Relaxed structures: TiWNi2Si4

Hydrostatic pressure was applied to TiWNi2Si4. The atoms and the lattice relaxed at each pressure.

TiWNi2Si4 (P2/m), at 2 GPa, relaxed in PBE (VASP):
{"group": "P2/m", "cell": {"a": 4.524, "b": 3.379, "c": 6.939, "beta": 90.26}, "sites": [["Ni", "1b", 0, 0.5, 0], ["Ni", "1f", 0, 0.5, 0.5], ["Si", "2m", 0.0751, 0, 0.2465], ["Si", "2n", 0.3494, 0.5, 0.7499], ["Ti", "1g", 0.5, 0, 0.5], ["W", "1d", 0.5, 0, 0]]}

TiWNi2Si4 (P2/m), at 4 GPa, relaxed in PBE (VASP):
{"group": "P2/m", "cell": {"a": 4.485, "b": 3.379, "c": 6.915, "beta": 90.26}, "sites": [["Ni", "1b", 0, 0.5, 0], ["Ni", "1f", 0, 0.5, 0.5], ["Si", "2m", 0.0716, 0, 0.2466], ["Si", "2n", 0.3529, 0.5, 0.7494], ["Ti", "1g", 0.5, 0, 0.5], ["W", "1d", 0.5, 0, 0]]}

TiWNi2Si4 (P2/m), at 8 GPa, relaxed in PBE (VASP):
{"group": "P2/m", "cell": {"a": 4.407, "b": 3.384, "c": 6.864, "beta": 90.28}, "sites": [["Ni", "1b", 0, 0.5, 0], ["Ni", "1f", 0, 0.5, 0.5], ["Si", "2m", 0.064, 0, 0.2466], ["Si", "2n", 0.3612, 0.5, 0.7485], ["Ti", "1g", 0.5, 0, 0.5], ["W", "1d", 0.5, 0, 0]]}
